Relaxed structures: Nb3Au

In Nb3Au, one Au atom in 8 was replaced by Li or Cu. All runs used one cell of 32 atoms, in which the atoms and the lattice relaxed.

Nb3Au (Pm-3n), relaxed in PBE (Quantum ESPRESSO):
{"group": "Pm-3n", "cell": {"a": 5.231}, "sites": [["Au", "2a", 0, 0, 0], ["Nb", "6d", 0, 0.25, 0.5]]}

Li substituting for Au in Nb3Au (Pm-3n), 1 in 8, relaxed in PBE (Quantum ESPRESSO):
{"group": "Im-3", "cell": {"a": 10.444}, "sites": [["Au", "6b", 0, 0, 0.5], ["Au", "8c", 0.25, 0.25, 0.25], ["Li", "2a", 0, 0, 0], ["Nb", "24g", 0, 0.2445, 0.1257], ["Nb", "24g", 0, 0.2528, 0.3751]]}

Cu substituting for Au in Nb3Au (Pm-3n), 1 in 8, relaxed in PBE (Quantum ESPRESSO):
{"group": "Im-3", "cell": {"a": 10.436}, "sites": [["Au", "6b", 0, 0, 0.5], ["Au", "8c", 0.25, 0.25, 0.25], ["Cu", "2a", 0, 0, 0], ["Nb", "24g", 0, 0.2438, 0.1245], ["Nb", "24g", 0, 0.2522, 0.3751]]}
